Trigonal Pb7S5SeTe from first principles

The starting structure is that of PbS (Fm-3m), with 1/7 of the S replaced by Te and 1/7 of the S replaced by Se in one ordered arrangement.

Method
Structure relaxed by PBEsol in our DFT code. Relaxed separately: the hybrid HSE06 (our DFT code).

Computing times, on virtual CPUs of a shared AMD EPYC server
Method | k-points | One run
PBEsol (our DFT code) | 7×7×7 | 3.1 min on 1 CPU
r2SCAN (our DFT code) | 7×7×7 | 96 s on 2 CPUs
PBE0 (our DFT code) | 4×4×4 | 1.7 min on 6 CPUs
HSE06 (our DFT code) | 4×4×4 | 65 s on 6 CPUs
One run is the wall time to compute the 14-atom cell from scratch, at fixed geometry with those k-points, plus any analysis of its bands, orbitals and charges, which differs between methods. Semilocal runs correct the energies, forces and stresses of PBE0 (our DFT code) and HSE06 (our DFT code) for a coarse k-mesh, and a single run's time leaves them out.

Spin-orbit coupling is left out of the properties listed below, though the crystal holds Pb and Te. The formation energy's elemental references include the S8 molecule. The HSE06 k-mesh is coarse, which can put its gap about 0.1 eV off.

Properties
Property | Method and value
Band gap (eV) | PBEsol gives 0.26, HSE06 gives 0.85
Formation energy (eV/atom) | PBEsol gives −0.524, HSE06 gives −0.549
Volume per atom (Å³) | PBEsol gives 27.07, HSE06 gives 28.03
Bulk modulus (GPa) | PBEsol gives 57

The PBEsol gap is so narrow that the bands may be crossed or inverted. PBE0 typically makes a semiconductor's gap 0.5 eV too wide. The hybrid PBE0 in our DFT code disagrees on the band gap, giving 1.40 eV. LMBJ in the program VASP has no result, as it failed a test of convergence.

Stability
The polar vibrations of monochalcogenides of Ge, Sn or Pb are sensitive to the pseudopotential, the basis and, with a narrow gap or none, the k-mesh. Under one functional, two programs can differ on them by tens of cm⁻¹, and even on whether the cell is stable, so a difference between methods needn't come from the functional. At 0 K, PBEsol finds no imaginary vibration at the zone centre, though the machine-learned potential MACE-MPA-0 finds a vibration that is very soft or unstable.

Structure
The crystal is trigonal (R3m). Its primitive cell in fractional coordinates:
a, b, c = 4.247, 4.247, 24.385 Å; α, β, γ = 95°, 90°, 60°
S 0.6463 0.7073 0.061
S 0.2123 0.5754 0.3631
S 0.7839 0.4322 0.6484
S 0.0713 0.8573 0.786
S 0.3588 0.2824 0.9236
Se 0.4981 0.0038 0.5057
Te 0.9293 0.1414 0.2121
Pb 0.0026 0.9947 0.9921
Pb 0.2904 0.4192 0.1288
Pb 0.5682 0.8636 0.2954
Pb 0.856 0.2879 0.4319
Pb 0.14 0.72 0.58
Pb 0.4276 0.1449 0.7173
Pb 0.7151 0.5698 0.8547